Relaxed structures from a DFT study of B on F's site in AlF3 (R-3c)

They can include metastable forms and reference structures, such as a clean host or a free molecule. Learned potentials proposed many of the starting structures, and made any amorphous part.

A periodic cell (Al16BF47, charge -4), relaxed in r2SCAN:
64
Lattice="-4.884 -8.4593 0 -9.768 0 0 -4.884 -2.8198 -8.323" pbc="T T T"
Al -7.335 -7.097 -8.267
Al -12.254 -7.017 -8.303
F -9.835 -9.494 -7.684
F -13.78 -4.468 -7.556
Al -14.173 -2.732 -7.5
F -13.811 -7.296 -7.357
F -8.586 -3.885 -7.385
F -14.144 -9.858 -7.293
F -16.055 -8.18 -7.286
F -11.766 -5.596 -7.29
F -10.943 -3.321 -7.273
F -6.201 -3.209 -7.297
F -11.538 -8.043 -7.185
F -8.682 -7.474 -7.21
F -6.861 -5.696 -7.244
Al -7.233 -4.219 -6.275
Al -14.608 -8.448 -6.249
Al -12.315 -4.129 -6.213
Al -9.191 -9.033 -6.083
B -13.193 -2.383 -5.795
F -7.644 -2.752 -5.286
F -13.169 -8.724 -5.195
F -15.074 -7.052 -5.207
F -10.236 -6.96 -5.196
F -13.19 -5.453 -5.155
F -8.356 -5.174 -5.219
F -5.886 -4.61 -5.188
F -15.467 -9.484 -5.124
F -10.76 -9.313 -5.084
F -10.852 -4.535 -5.119
F -8.122 -8.17 -4.958
Al -17.123 -9.909 -4.317
Al -12.161 -9.83 -4.185
Al -14.626 -5.662 -4.157
Al -9.829 -5.664 -4.188
F -11.221 -2.607 -3.259
F -6.373 -5.958 -3.246
F -8.729 -1.832 -3.226
F -6.889 -8.567 -3.098
F -13.685 -6.763 -3.06
F -8.781 -6.663 -3.089
F -9.391 -4.272 -3.118
F -4.462 -4.289 -3.053
F -6.287 -2.489 -3.146
F -11.86 -8.516 -2.985
F -11.251 -6.046 -3.043
F -3.831 -1.715 -2.938
Al -7.293 -7.082 -2.141
Al -9.838 -2.82 -2.126
Al -4.864 -2.826 -2.075
Al -12.284 -7.107 -1.968
F -5.891 -7.371 -1.281
F -10.339 -1.498 -1.219
F -8.364 -8.1 -1.09
F -7.764 -5.616 -1.104
F -10.823 -3.972 -1.053
F -8.341 -3.208 -1.149
F -5.311 -1.413 -1.051
F -10.783 -7.393 -0.985
F -12.665 -5.655 -1.014
F -5.909 -3.864 -1.046
F -3.48 -3.205 -0.961
F -13.206 -8.143 -0.852
Al -4.818 -0.007 -0.013

A periodic cell (Al16BF47, charge -2), relaxed in r2SCAN:
64
Lattice="-4.884 -8.4593 0 -9.768 0 0 -4.884 -2.8198 -8.323" pbc="T T T"
Al -12.168 -7.074 -8.27
Al -7.314 -7.027 -8.301
Al -9.754 -2.832 -8.306
Al -14.41 -2.761 -7.949
F -9.541 -9.382 -7.847
F -13.766 -4.455 -7.54
F -14.192 -9.868 -7.279
F -16.064 -8.124 -7.285
F -13.669 -7.377 -7.279
F -11.731 -5.628 -7.304
F -6.844 -5.616 -7.271
F -8.708 -3.888 -7.282
F -11.159 -3.175 -7.311
F -8.7 -7.277 -7.234
F -6.262 -3.141 -7.193
F -11.258 -8.029 -7.107
Al -12.365 -4.223 -6.292
Al -9.517 -8.635 -6.188
Al -14.634 -8.459 -6.232
Al -7.296 -4.231 -6.221
B -13.294 -2.368 -5.874
F -15.61 -9.523 -5.21
F -13.206 -8.786 -5.181
F -15.078 -7.068 -5.169
F -10.188 -7.084 -5.152
F -13.235 -5.401 -5.16
F -8.341 -5.273 -5.196
F -10.848 -4.605 -5.208
F -7.735 -2.816 -5.189
F -10.78 -9.514 -5.143
F -5.901 -4.595 -5.136
F -8.134 -8.226 -5.039
Al -7.428 -9.818 -4.28
Al -9.801 -5.667 -4.181
Al -14.641 -5.676 -4.115
Al -7.317 -1.407 -4.144
F -9.415 -4.221 -3.165
F -11.255 -2.5 -3.193
F -11.8 -8.487 -3.058
F -6.896 -8.518 -3.086
F -11.219 -6.024 -3.099
F -6.282 -6.003 -3.068
F -4.445 -4.235 -3.105
F -6.325 -2.506 -3.098
F -8.75 -1.768 -3.143
F -3.93 -1.691 -3.06
F -13.652 -6.747 -3.046
F -8.731 -6.635 -3.036
Al -9.815 -2.802 -2.1
Al -4.878 -2.819 -2.061
Al -12.209 -7.071 -2.018
Al -7.269 -7.127 -2.033
F -5.906 -7.602 -1.064
F -8.312 -3.298 -1.126
F -10.215 -1.448 -1.108
F -8.362 -8.163 -1.036
F -10.741 -7.375 -1.025
F -12.591 -5.617 -1.038
F -10.786 -3.912 -1.043
F -5.853 -3.919 -1.028
F -3.433 -3.137 -1.032
F -5.325 -1.43 -1.008
F -13.127 -8.165 -0.931
F -7.651 -5.726 -0.941

A periodic cell (Al16BF47, charge -2, atomic moments summing to 0.9 μB), relaxed in r2SCAN:
64
Lattice="-4.884 -8.4593 0 -9.768 0 0 -4.884 -2.8198 -8.323" pbc="T T T"
Al -7.325 -7.017 -8.311
Al -14.164 -2.897 -7.608
F -9.447 -9.554 -7.454
F -13.698 -4.636 -7.522
F -14.22 -9.873 -7.286
F -16.104 -8.108 -7.27
F -13.67 -7.384 -7.314
F -8.81 -7.206 -7.307
F -11.647 -5.735 -7.289
F -6.858 -5.641 -7.257
F -8.616 -3.864 -7.337
F -11.064 -3.333 -7.317
F -11.279 -8.084 -7.241
F -6.145 -3.185 -7.205
Al -12.278 -4.353 -6.287
Al -14.649 -8.459 -6.244
Al -9.782 -8.323 -6.237
Al -7.253 -4.221 -6.234
B -13.212 -2.652 -5.68
F -15.595 -9.49 -5.181
F -10.771 -9.408 -5.163
F -13.184 -8.765 -5.217
F -8.353 -8.429 -5.19
F -15.075 -7.066 -5.189
F -10.291 -6.947 -5.199
F -8.371 -5.226 -5.21
F -5.877 -4.625 -5.17
F -7.676 -2.782 -5.236
F -13.153 -5.539 -5.143
F -10.838 -4.56 -5.15
Al -7.431 -9.885 -4.283
Al -12.193 -9.844 -4.162
Al -14.617 -5.679 -4.129
Al -9.809 -5.6 -4.124
F -6.942 -8.457 -3.191
F -6.331 -5.949 -3.16
F -8.751 -1.762 -3.183
F -8.76 -6.658 -3.122
F -11.233 -6.026 -3.053
F -4.425 -4.254 -3.105
F -9.403 -4.198 -3.113
F -11.245 -2.478 -3.15
F -6.301 -2.485 -3.147
F -11.836 -8.485 -3.03
F -13.684 -6.763 -3.006
F -3.913 -1.626 -3.002
Al -7.275 -7.083 -2.091
Al -4.858 -2.814 -2.105
Al -9.822 -2.741 -2.082
Al -12.258 -7.089 -1.964
F -8.296 -3.208 -1.152
F -8.368 -8.119 -1.081
F -5.919 -7.336 -1.101
F -7.779 -5.644 -1.057
F -5.868 -3.917 -1.078
F -3.423 -3.145 -1.059
F -10.196 -1.389 -1.1
F -10.775 -7.396 -0.996
F -12.643 -5.63 -0.989
F -10.778 -3.894 -1.026
F -5.313 -1.448 -1.027
F -13.147 -8.158 -0.803
Al -7.334 -4.24 -0.046
Al -4.844 -0.029 -0.007

A periodic cell (Al16BF47), relaxed in r2SCAN:
64
Lattice="-4.884 -8.4593 0 -9.768 0 0 -4.884 -2.8198 -8.323" pbc="T T T"
Al -9.812 -2.803 -8.257
F -13.651 -3.996 -7.404
F -16.096 -8.152 -7.316
F -11.163 -8.137 -7.332
F -13.638 -7.454 -7.294
F -8.761 -7.378 -7.324
F -11.722 -5.673 -7.345
F -6.915 -5.638 -7.32
F -8.759 -3.894 -7.277
F -6.308 -3.161 -7.287
F -14.223 -9.896 -7.233
F -9.306 -9.904 -7.238
F -11.244 -3.142 -7.206
Al -9.747 -8.443 -6.251
Al -7.32 -4.235 -6.263
Al -14.698 -8.508 -6.236
Al -12.276 -4.355 -6.24
F -13.245 -5.762 -5.38
F -5.849 -4.617 -5.262
F -15.724 -9.566 -5.196
F -10.777 -9.504 -5.212
F -13.26 -8.802 -5.175
F -8.336 -8.661 -5.175
F -15.234 -7.154 -5.191
F -10.201 -7.045 -5.217
F -8.296 -5.312 -5.21
F -10.743 -4.638 -5.238
F -7.702 -2.832 -5.197
B -13.032 -3.157 -4.708
Al -14.642 -5.758 -4.293
Al -12.203 -9.858 -4.175
Al -9.744 -5.644 -4.176
Al -7.415 -9.782 -4.068
F -4.127 -3.909 -3.612
F -6.244 -2.463 -3.154
F -11.79 -8.447 -3.129
F -6.83 -8.38 -3.098
F -8.709 -6.686 -3.135
F -13.638 -6.62 -3.101
F -11.174 -5.992 -3.121
F -6.225 -5.892 -3.106
F -9.347 -4.222 -3.133
F -8.704 -1.765 -3.105
F -11.18 -2.422 -3.042
F -3.957 -1.372 -2.798
Al -12.194 -7.04 -2.082
Al -7.305 -7.021 -2.061
Al -9.751 -2.812 -2.074
Al -4.892 -2.643 -2.012
F -13.231 -8.094 -1.068
F -12.628 -5.623 -1.067
F -7.735 -5.609 -1.073
F -5.848 -3.901 -1.147
F -3.454 -3.184 -1.115
F -10.194 -1.383 -1.067
F -8.364 -8.062 -0.998
F -10.792 -7.382 -1.012
F -5.887 -7.353 -1.002
F -10.754 -3.891 -1.028
F -8.318 -3.162 -1.043
F -5.441 -1.412 -0.886
Al -12.198 -4.235 -0.021
Al -7.311 -4.241 -0.018
Al -9.752 -0.008 -0.004

A periodic cell (Al16BF47, charge +2), relaxed in r2SCAN:
64
Lattice="-4.884 -8.4593 0 -9.768 0 0 -4.884 -2.8198 -8.323" pbc="T T T"
Al -9.804 -11.26 -8.286
Al -7.353 -7.066 -8.303
F -14.095 -9.757 -7.52
F -11.658 -5.636 -7.46
F -11.253 -8.14 -7.296
F -8.778 -7.431 -7.262
F -13.602 -7.2 -7.337
F -7.012 -5.633 -7.284
F -6.362 -3.169 -7.282
F -9.371 -9.892 -7.205
F -16.048 -8.155 -7.216
F -8.863 -3.777 -7.219
F -13.642 -3.883 -7.123
F -11.408 -2.842 -6.859
Al -14.473 -8.358 -6.382
Al -12.31 -4.596 -6.292
Al -9.834 -8.445 -6.218
Al -7.363 -4.234 -6.219
B -11.485 -2.155 -5.64
F -15.213 -9.923 -5.465
F -13.141 -8.773 -5.287
F -15.067 -7.182 -5.16
F -10.293 -6.991 -5.233
F -13.242 -5.483 -5.176
F -8.447 -5.262 -5.211
F -5.904 -4.664 -5.249
F -10.945 -4.519 -5.191
F -7.743 -2.828 -5.174
F -10.786 -9.528 -5.143
F -8.425 -8.722 -5.098
Al -9.81 -5.666 -4.119
Al -4.937 -5.695 -4.134
Al -7.352 -1.419 -4.13
Al -2.675 -1.363 -3.96
F -6.809 -8.414 -3.232
F -4.466 -4.193 -3.224
F -8.861 -1.735 -3.169
F -11.854 -8.478 -3.079
F -8.766 -6.741 -3.131
F -11.232 -6.018 -3.087
F -6.367 -5.914 -3.13
F -9.469 -4.209 -3.146
F -4.073 -1.695 -3.05
F -13.714 -6.711 -3.034
F -6.403 -2.502 -3.038
F -11.34 -2.411 -2.975
Al -7.279 -7.04 -2.135
Al -9.807 -2.811 -2.055
Al -12.255 -7.079 -2.04
Al -4.955 -2.884 -2.049
F -8.201 -8.267 -1.197
F -5.877 -7.377 -1.059
F -7.812 -5.714 -1.055
F -5.864 -4.054 -1.099
F -8.295 -3.196 -1.134
F -3.491 -3.204 -1.062
F -10.785 -7.477 -1.002
F -12.608 -5.682 -0.978
F -10.779 -3.894 -0.982
F -10.142 -1.428 -0.956
F -13.206 -8.145 -0.931
F -5.337 -1.455 -0.912
Al -9.569 -8.424 -0.168
Al -7.304 -4.297 -0.122

A periodic cell (Al16BF47, charge +4), relaxed in r2SCAN:
64
Lattice="-4.884 -8.4593 0 -9.768 0 0 -4.884 -2.8198 -8.323" pbc="T T T"
Al -7.357 -7.022 -8.315
F -14.213 -9.597 -7.496
F -11.505 -5.667 -7.47
F -11.434 -2.578 -7.471
F -11.236 -8.151 -7.272
F -8.744 -7.499 -7.271
F -6.405 -3.221 -7.29
F -9.369 -9.996 -7.156
F -16.019 -7.98 -7.192
F -7.129 -5.568 -7.246
F -13.768 -4.041 -7.244
F -13.506 -6.905 -7.104
F -9.574 -3.419 -6.716
Al -12.792 -5.161 -6.491
Al -14.52 -8.248 -6.334
B -10.827 -2.911 -6.258
Al -9.761 -8.52 -6.233
Al -7.183 -4.272 -6.077
F -11.571 -3.951 -5.626
F -15.64 -10.255 -5.41
F -13.277 -8.879 -5.285
F -8.168 -9.004 -5.2
F -10.107 -7.032 -5.212
F -8.451 -5.2 -5.166
F -5.75 -4.714 -5.219
F -7.634 -2.854 -5.155
F -10.755 -9.475 -5.107
F -15.116 -7.19 -5.038
F -13.203 -5.625 -4.946
Al -7.334 -1.402 -4.12
Al -9.663 -5.827 -3.983
Al -4.958 -5.696 -3.953
Al -7.38 -9.727 -3.843
F -11.277 -5.969 -3.278
F -4.442 -4.154 -3.187
F -8.825 -1.816 -3.184
F -11.934 -8.41 -3.147
F -6.456 -5.862 -3.054
F -9.457 -4.293 -3.118
F -11.303 -2.513 -3.124
F -6.686 -8.388 -3.047
F -8.705 -6.914 -3.039
F -6.341 -2.41 -2.999
F -3.958 -1.626 -3.04
F -13.834 -6.735 -2.884
Al -12.285 -7.022 -2.087
Al -9.765 -2.835 -2.059
Al -7.256 -7.034 -1.971
Al -4.886 -2.803 -2.047
F -10.68 -7.27 -1.315
F -5.779 -4.042 -1.135
F -8.264 -3.185 -1.057
F -10.18 -1.371 -1.085
F -8.195 -8.214 -0.955
F -7.872 -5.673 -0.981
F -12.548 -5.617 -1.027
F -3.45 -3.132 -1.05
F -13.18 -8.121 -0.94
F -5.857 -7.27 -0.94
F -10.749 -3.817 -0.941
F -5.266 -1.366 -0.87
Al -9.775 -8.224 -0.232
Al -7.168 -4.302 -0.157
Al -4.916 -8.456 0.001

A periodic cell (Al16BF47, charge -3, atomic moments summing to 0.4 μB), relaxed in r2SCAN:
64
Lattice="-4.884 -8.4593 0 -9.768 0 0 -4.884 -2.8198 -8.323" pbc="T T T"
Al -17.079 -7.064 -8.292
Al -12.23 -7.04 -8.292
F -9.728 -9.383 -7.714
Al -14.247 -2.677 -7.643
F -13.782 -4.417 -7.548
F -14.163 -9.865 -7.291
F -16.071 -8.173 -7.284
F -13.775 -7.323 -7.335
F -6.83 -5.652 -7.274
F -11.778 -5.588 -7.316
F -8.643 -3.893 -7.338
F -11.05 -3.244 -7.301
F -8.668 -7.363 -7.214
F -6.214 -3.146 -7.236
F -11.462 -8 -7.122
Al -7.255 -4.224 -6.261
Al -12.349 -4.15 -6.263
Al -14.619 -8.456 -6.244
Al -9.318 -8.776 -6.058
B -13.251 -2.313 -5.845
F -15.512 -9.513 -5.153
F -13.184 -8.752 -5.188
F -15.065 -7.058 -5.195
F -10.127 -7.111 -5.191
F -13.222 -5.395 -5.164
F -8.336 -5.24 -5.22
F -10.845 -4.629 -5.195
F -5.886 -4.594 -5.172
F -7.695 -2.794 -5.245
F -10.781 -9.431 -5.094
F -7.994 -8.158 -5.003
Al -7.373 -9.859 -4.291
Al -12.201 -9.864 -4.16
Al -9.799 -5.704 -4.206
Al -14.637 -5.668 -4.139
F -11.253 -2.595 -3.251
F -6.337 -5.988 -3.178
F -9.409 -4.282 -3.157
F -8.763 -1.826 -3.204
F -6.883 -8.576 -3.061
F -13.673 -6.756 -3.057
F -8.75 -6.678 -3.073
F -11.235 -6.087 -3.116
F -4.46 -4.264 -3.081
F -6.319 -2.511 -3.118
F -11.863 -8.53 -2.995
F -3.894 -1.707 -3.01
Al -7.27 -7.111 -2.081
Al -9.84 -2.84 -2.13
Al -4.875 -2.826 -2.067
Al -12.255 -7.094 -1.995
F -5.886 -7.472 -1.183
F -8.335 -3.252 -1.151
F -10.314 -1.52 -1.189
F -8.36 -8.134 -1.061
F -10.8 -3.984 -1.063
F -10.766 -7.385 -1.012
F -7.717 -5.667 -1.037
F -12.636 -5.64 -1.032
F -5.884 -3.893 -1.032
F -3.452 -3.178 -1.003
F -5.315 -1.423 -1.032
F -13.179 -8.121 -0.851
Al -4.839 -0.011 -0.004

A periodic cell (Al16BF47, charge -1, atomic moments summing to 0.5 μB), relaxed in r2SCAN:
64
Lattice="-4.884 -8.4593 0 -9.768 0 0 -4.884 -2.8198 -8.323" pbc="T T T"
Al -9.793 -2.832 -8.299
F -13.666 -4.138 -7.573
F -14.253 -9.874 -7.261
F -11.172 -8.154 -7.324
F -16.094 -8.121 -7.287
F -13.643 -7.415 -7.289
F -8.789 -7.384 -7.338
F -11.745 -5.689 -7.316
F -6.911 -5.646 -7.282
F -8.74 -3.883 -7.27
F -11.226 -3.17 -7.315
F -6.293 -3.18 -7.269
F -9.285 -9.91 -7.24
Al -12.306 -4.305 -6.274
Al -14.674 -8.461 -6.219
Al -9.743 -8.447 -6.232
Al -7.316 -4.239 -6.233
F -15.656 -9.486 -5.162
F -10.793 -9.481 -5.211
F -13.216 -8.787 -5.2
F -8.311 -8.492 -5.171
F -15.136 -7.069 -5.177
F -10.252 -7.029 -5.228
F -13.194 -5.606 -5.236
F -8.329 -5.309 -5.199
F -10.771 -4.612 -5.242
F -5.906 -4.616 -5.194
B -13.147 -2.82 -5.202
F -7.726 -2.819 -5.203
Al -12.202 -9.86 -4.17
Al -14.624 -5.651 -4.172
Al -9.789 -5.637 -4.185
Al -7.423 -9.791 -4.131
F -4.398 -4.187 -3.166
F -11.794 -8.455 -3.119
F -6.862 -8.407 -3.09
F -13.67 -6.715 -3.068
F -8.758 -6.682 -3.114
F -11.21 -5.98 -3.118
F -6.285 -5.943 -3.078
F -9.373 -4.224 -3.14
F -11.228 -2.467 -3.089
F -6.292 -2.459 -3.136
F -8.741 -1.756 -3.131
F -3.898 -1.498 -2.83
Al -12.207 -7.049 -2.078
Al -7.319 -7.037 -2.063
Al -9.796 -2.806 -2.104
Al -4.869 -2.779 -2.082
F -10.768 -7.393 -1.057
F -5.899 -3.915 -1.103
F -8.349 -3.19 -1.08
F -10.256 -1.361 -1.134
F -13.222 -8.104 -1.045
F -8.345 -8.089 -1
F -5.896 -7.364 -0.982
F -12.614 -5.64 -1.041
F -7.769 -5.639 -1.04
F -10.768 -3.885 -1.021
F -3.453 -3.176 -1.037
F -5.37 -1.459 -0.945
Al -12.208 -4.231 -0.002
Al -7.321 -4.24 -0.018
Al -9.753 -0.04 0

A periodic cell (Al16BF47, charge +1, atomic moments summing to 0.6 μB), relaxed in r2SCAN:
64
Lattice="-4.884 -8.4593 0 -9.768 0 0 -4.884 -2.8198 -8.323" pbc="T T T"
Al -14.676 -11.234 -8.265
F -11.703 -5.669 -7.359
F -16.08 -8.179 -7.344
F -11.172 -8.133 -7.33
F -13.634 -7.427 -7.274
F -8.743 -7.397 -7.286
F -6.911 -5.655 -7.291
F -13.629 -3.93 -7.324
F -8.767 -3.896 -7.294
F -6.3 -3.181 -7.274
F -14.169 -9.892 -7.246
F -9.319 -9.9 -7.239
F -11.227 -3.115 -7.176
Al -14.679 -8.522 -6.268
Al -9.764 -8.454 -6.252
Al -12.216 -4.349 -6.304
Al -7.332 -4.235 -6.258
F -13.279 -5.625 -5.387
F -15.722 -9.608 -5.225
F -10.796 -9.506 -5.214
F -13.28 -8.8 -5.158
F -8.348 -8.781 -5.167
F -15.262 -7.188 -5.229
F -10.183 -7.048 -5.212
F -8.335 -5.292 -5.214
F -10.818 -4.622 -5.193
F -5.859 -4.62 -5.217
F -7.711 -2.831 -5.193
B -13.059 -3.251 -4.574
Al -14.695 -5.838 -4.313
Al -12.21 -9.862 -4.167
Al -9.752 -5.651 -4.159
Al -7.327 -9.742 -4.068
F -4.048 -3.915 -3.598
F -6.215 -2.473 -3.155
F -11.788 -8.463 -3.106
F -6.8 -8.365 -3.105
F -8.7 -6.698 -3.145
F -13.637 -6.64 -3.148
F -11.177 -6.002 -3.114
F -6.231 -5.903 -3.099
F -9.369 -4.224 -3.126
F -11.206 -2.428 -3.071
F -8.712 -1.777 -3.095
F -3.899 -1.475 -2.876
Al -12.204 -7.042 -2.075
Al -7.312 -7.013 -2.051
Al -9.751 -2.819 -2.062
Al -4.926 -2.611 -1.945
F -13.242 -8.094 -1.063
F -12.66 -5.607 -1.088
F -7.766 -5.615 -1.065
F -5.863 -3.894 -1.136
F -3.487 -3.158 -1.075
F -8.37 -8.092 -1.036
F -10.804 -7.353 -0.984
F -5.907 -7.356 -0.994
F -10.787 -3.875 -1.04
F -8.326 -3.162 -1.024
F -10.184 -1.394 -1.047
F -5.474 -1.349 -0.904
Al -4.881 -8.454 0
Al -7.319 -4.255 -0.02
Al -12.209 -4.242 -0.011

A periodic cell (Al16BF47, charge +3, atomic moments summing to 0.6 μB), relaxed in r2SCAN:
64
Lattice="-4.884 -8.4593 0 -9.768 0 0 -4.884 -2.8198 -8.323" pbc="T T T"
Al -9.814 -11.255 -8.32
Al -7.342 -7.058 -8.313
F -14.16 -9.755 -7.469
F -11.558 -5.665 -7.423
F -11.225 -8.164 -7.292
F -8.757 -7.47 -7.274
F -13.547 -7.169 -7.272
F -7.05 -5.621 -7.287
F -6.379 -3.168 -7.314
F -9.345 -9.955 -7.169
F -16.029 -8.104 -7.213
F -13.756 -3.985 -7.221
F -8.924 -3.753 -7.17
F -11.555 -2.653 -7.104
Al -14.49 -8.347 -6.368
Al -12.493 -4.72 -6.412
Al -9.791 -8.479 -6.235
Al -7.37 -4.223 -6.231
B -11.405 -2.493 -5.735
F -15.337 -10.043 -5.349
F -13.187 -8.824 -5.281
F -5.897 -4.689 -5.269
F -11.235 -3.912 -5.332
F -8.271 -8.827 -5.153
F -10.199 -6.985 -5.228
F -8.475 -5.239 -5.18
F -7.697 -2.832 -5.173
F -10.748 -9.493 -5.121
F -15.067 -7.186 -5.126
F -13.199 -5.512 -5.12
Al -4.959 -5.69 -4.103
Al -7.337 -1.42 -4.135
Al -9.666 -5.803 -4
Al -7.492 -9.721 -3.862
F -11.218 -6.013 -3.177
F -4.474 -4.17 -3.243
F -8.837 -1.781 -3.174
F -11.881 -8.458 -3.111
F -6.69 -8.39 -3.136
F -8.703 -6.893 -3.071
F -6.403 -5.892 -3.111
F -9.474 -4.258 -3.149
F -11.328 -2.451 -3.1
F -13.73 -6.687 -3.004
F -6.383 -2.479 -3.034
F -4.038 -1.658 -3.047
Al -12.246 -7.074 -2.055
Al -4.944 -2.869 -2.051
Al -9.78 -2.817 -2.061
Al -7.222 -7.035 -2.042
F -8.13 -8.267 -1.096
F -10.714 -7.449 -1.108
F -5.857 -4.058 -1.109
F -8.289 -3.185 -1.087
F -3.482 -3.209 -1.079
F -10.189 -1.378 -1.057
F -5.82 -7.268 -1.005
F -12.551 -5.673 -1.002
F -7.854 -5.708 -1.032
F -10.769 -3.856 -0.993
F -13.194 -8.145 -0.941
F -5.325 -1.444 -0.916
Al -9.585 -8.409 -0.164
Al -7.272 -4.32 -0.114

A periodic cell (Al16BF47, charge +4), relaxed in r2SCAN:
64
Lattice="-4.884 -8.4593 0 -9.768 0 0 -4.884 -2.8198 -8.323" pbc="T T T"
F -11 -8.101 -7.385
F -11.599 -5.711 -7.404
F -6.658 -5.688 -7.377
F -9.315 -9.88 -7.281
F -15.857 -8.17 -7.348
F -8.681 -4.027 -7.328
F -8.507 -7.317 -7.172
F -13.501 -3.759 -7.211
F -11.028 -3.181 -7.182
F -13.078 -9.902 -7.1
F -13.464 -7.424 -7.111
F -6.457 -2.998 -7.07
Al -12.076 -4.444 -6.373
B -12.113 -10.499 -6.344
Al -9.593 -8.363 -6.343
Al -7.345 -4.607 -6.242
Al -14.633 -8.265 -6.085
F -11.23 -9.688 -5.558
F -15.685 -9.515 -5.263
F -13.228 -5.223 -5.277
F -7.858 -2.833 -5.311
F -8.387 -9.037 -5.183
F -8.372 -5.487 -5.219
F -10.799 -4.618 -5.169
F -5.959 -4.552 -5.163
F -10.182 -7.188 -5.14
F -15.161 -6.943 -5.121
F -13.34 -8.775 -4.916
Al -9.752 -5.682 -4.088
Al -4.832 -5.593 -4.088
Al -7.211 -9.684 -3.995
Al -12.253 -9.698 -3.821
F -6.224 -2.428 -3.285
F -9.243 -4.19 -3.19
F -4.314 -4.179 -3.195
F -11.125 -2.452 -3.186
F -11.531 -8.341 -3.086
F -6.724 -8.331 -3.084
F -13.522 -6.687 -3.134
F -8.703 -6.74 -3.088
F -3.747 -1.77 -3.098
F -11.121 -5.888 -3.006
F -6.225 -5.899 -2.988
F -8.731 -1.707 -2.923
Al -4.812 -2.889 -2.117
Al -12.098 -6.968 -2.029
Al -7.277 -6.999 -2.022
Al -9.747 -2.88 -2.039
F -5.906 -3.955 -1.199
F -13.063 -8.19 -1.133
F -10.757 -3.992 -1.15
F -5.389 -1.513 -1.128
F -8.298 -8.212 -1.049
F -7.803 -5.696 -0.96
F -8.356 -3.203 -0.956
F -3.431 -3.196 -0.997
F -10.674 -7.378 -0.893
F -5.865 -7.422 -0.932
F -12.655 -5.704 -0.935
F -10.174 -1.44 -0.905
Al -14.436 -8.435 -0.109
Al -12.093 -4.279 -0.059
Al -7.262 -4.285 -0.06
Al -4.855 -0.222 -0.135

A periodic cell (Al16BF47, charge +2), relaxed in r2SCAN:
64
Lattice="-4.884 -8.4593 0 -9.768 0 0 -4.884 -2.8198 -8.323" pbc="T T T"
Al -12.163 -7.06 -8.268
F -8.823 -7.386 -7.356
F -13.846 -3.943 -7.358
F -11.337 -3.219 -7.412
F -6.407 -3.142 -7.373
F -14.355 -9.894 -7.255
F -11.254 -8.185 -7.27
F -16.12 -8.083 -7.313
F -13.654 -7.361 -7.279
F -6.969 -5.623 -7.322
F -9.353 -9.91 -7.179
F -11.689 -5.691 -7.173
F -8.861 -3.906 -7.235
Al -12.444 -4.286 -6.455
Al -14.694 -8.434 -6.285
Al -9.824 -8.406 -6.271
Al -7.353 -4.221 -6.276
F -13.305 -5.374 -5.298
F -5.899 -4.567 -5.265
F -15.826 -9.567 -5.204
F -13.326 -8.84 -5.2
F -8.364 -8.625 -5.224
F -15.175 -7.104 -5.175
F -10.18 -6.921 -5.242
F -7.739 -2.812 -5.232
F -10.784 -9.433 -5.147
F -8.259 -5.334 -5.128
F -10.328 -4.181 -4.94
B -11.483 -3.486 -4.755
Al -12.248 -9.867 -4.184
Al -4.952 -5.654 -4.186
Al -7.422 -9.497 -4.105
Al -9.59 -5.737 -4.024
F -11.419 -2.789 -3.542
F -3.869 -1.756 -3.272
F -11.161 -5.939 -3.181
F -4.487 -4.204 -3.2
F -8.867 -1.87 -3.191
F -11.895 -8.466 -3.121
F -8.715 -6.898 -3.075
F -13.66 -6.666 -3.146
F -6.378 -5.957 -3.12
F -6.358 -2.473 -3.123
F -6.771 -8.456 -2.941
F -9.208 -4.341 -2.886
Al -12.236 -7.032 -2.103
Al -4.92 -2.84 -2.111
Al -7.306 -6.978 -1.961
Al -9.564 -2.858 -1.911
F -10.224 -1.369 -1.169
F -10.776 -7.387 -1.105
F -12.609 -5.596 -1.102
F -10.79 -3.798 -1.082
F -3.435 -3.13 -1.146
F -5.26 -1.391 -1.124
F -13.265 -8.073 -1.026
F -8.3 -8.088 -0.957
F -5.869 -7.222 -0.982
F -7.811 -5.563 -1.027
F -5.868 -3.903 -1.011
F -8.199 -3.01 -0.878
Al -4.96 -8.393 -0.038
Al -2.486 -4.201 -0.039
Al -4.924 -0.009 -0.025

A periodic cell (Al16BF47, charge +4), relaxed in HSE06:
64
Lattice="-4.884 -8.4593 0 -9.768 0 0 -4.884 -2.8198 -8.323" pbc="T T T"
Al -7.357 -7.026 -8.315
F -14.222 -9.582 -7.503
F -11.507 -5.659 -7.467
F -11.44 -2.566 -7.462
F -11.228 -8.135 -7.268
F -8.738 -7.528 -7.278
F -6.408 -3.24 -7.305
F -16.012 -7.966 -7.184
F -7.159 -5.57 -7.243
F -13.768 -4.037 -7.239
F -9.384 -10.01 -7.149
F -13.494 -6.905 -7.096
F -9.602 -3.399 -6.695
Al -12.788 -5.159 -6.494
Al -14.514 -8.238 -6.337
B -10.851 -2.904 -6.26
Al -9.76 -8.527 -6.232
Al -7.18 -4.274 -6.078
F -11.586 -3.927 -5.637
F -15.674 -10.263 -5.42
F -13.289 -8.897 -5.294
F -8.174 -9.026 -5.197
F -10.079 -7.03 -5.218
F -8.45 -5.186 -5.158
F -5.751 -4.725 -5.224
F -7.615 -2.857 -5.161
F -10.765 -9.465 -5.109
F -15.1 -7.196 -5.031
F -13.194 -5.605 -4.946
Al -7.336 -1.406 -4.121
Al -9.659 -5.826 -3.985
Al -4.956 -5.694 -3.953
Al -7.376 -9.732 -3.845
F -11.274 -5.985 -3.297
F -11.956 -8.413 -3.15
F -4.45 -4.148 -3.196
F -8.825 -1.835 -3.193
F -6.699 -8.388 -3.054
F -6.447 -5.871 -3.051
F -9.475 -4.301 -3.113
F -11.299 -2.51 -3.131
F -8.704 -6.9 -3.031
F -6.332 -2.389 -2.992
F -3.943 -1.635 -3.033
F -13.824 -6.72 -2.883
Al -12.282 -7.024 -2.089
Al -9.765 -2.84 -2.059
Al -7.255 -7.034 -1.968
Al -4.882 -2.801 -2.047
F -10.677 -7.289 -1.321
F -5.785 -4.032 -1.144
F -8.27 -3.202 -1.056
F -10.163 -1.372 -1.09
F -7.853 -5.674 -0.973
F -12.524 -5.622 -1.027
F -3.458 -3.149 -1.048
F -8.194 -8.204 -0.94
F -13.181 -8.112 -0.933
F -5.856 -7.28 -0.949
F -10.756 -3.802 -0.938
F -5.247 -1.364 -0.853
Al -9.771 -8.22 -0.222
Al -7.16 -4.3 -0.157
Al -4.921 -8.455 -0.007
